Crystal record: YBiCu2O4 (P-3m1)

This crystal was modelled from YCuO2 (P63/mmc) by making a 1 + 1 superlattice of Y and Bi (0001) planes.

Method
Structure relaxed by HSE06 in the program VASP. Also run on that structure: LDA+U (GPAW; U = 5.0 eV on Cu 3d). Relaxed separately: r2SCAN (VASP).

Computing times, on virtual CPUs of a shared Intel Xeon server
Method | k-points | One run
HSE06 (VASP) | 4×4×1 | not given
r2SCAN (VASP) | 9×9×2 | not given
LDA+U (GPAW) | 9×9×2 | 2.1 min on 2 CPUs
MS2 (GPAW) | 9×9×2 | 2.5 min on 4 CPUs
M11-L (VASP) | 9×9×2 | not given
CAM-B3LYP (VASP) | 5×5×1 | not given
One run is the wall time to compute the 8-atom cell from scratch, at fixed geometry with those k-points, plus any analysis of its bands, orbitals and charges, which differs between methods. Semilocal runs correct the energies, forces and stresses of HSE06 (VASP) for a coarse k-mesh, and a single run's time leaves them out.

A machine-learned potential finds that this structure, once disturbed, distorts and gains at least 6 meV per atom. Spin-orbit coupling is left out of the properties listed below, though the crystal holds Bi. Optical values are for the mean permittivity over polarisations, from direct transitions, broadened by 0.1 eV or more, and lack excitons, local fields and phonons. They have a k-mesh of their own (16×16×4), which can leave them a few per cent off. For HSE06 they come from its own bands, often on a coarser mesh. The onset of absorption is not the band gap. In tests on known crystals, it was typically 23% too low in PBEsol and 8% too low in r2SCAN, but 9% too high with the hybrid HSE06. In tests on transparent crystals, the index at 589 nm was typically 11% too high in PBEsol and 6% too high in r2SCAN, and 3 or 4% off with the hybrid HSE06. The HSE06 k-mesh is coarse, which can put its gap about 0.1 eV off.

Structure
The crystal is trigonal (P-3m1). Its primitive cell in POSCAR format:
YBiCu2O4
1.0
3.5975 0 0
-1.7987 3.1155 0
0 0 11.5737
O Cu Bi Y
4 2 1 1
Direct
0.6667 0.3333 0.099
0.3333 0.6667 0.901
0.3333 0.6667 0.5858
0.6667 0.3333 0.4142
0.6667 0.3333 0.2569
0.3333 0.6667 0.7431
0 0 0
0 0 0.5

Y has 6 O at 2.30 Å; Bi has 6 O at 2.37 Å.

Properties
Property | HSE06 | r2SCAN | LDA+U
Band gap (eV) | 2.17 | 1.24 | 1.18
Formation energy (eV/atom) | −1.703 | −1.766 | n/a
Volume per atom (Å³) | 16.21 | 16.24 | n/a
Onset of strong absorption (10 per μm), in eV | 3.48 | 2.61 | n/a
Reflectance at 589 nm (%) | 14.0 | 21.0 | n/a
Refractive index at 589 nm | 2.20 | 2.69 | n/a

In HSE06 the gap is indirect. CAM-B3LYP typically makes a semiconductor's gap 2.5 eV too wide. The hybrid CAM-B3LYP in the program VASP disagrees on the band gap, giving 5.12 eV.

Stability
At 0 K, the machine-learned potential SevenNet-l3i5+D3(BJ) finds it unstable, with imaginary vibration in a supercell of 32 atoms (down to 84i cm⁻¹).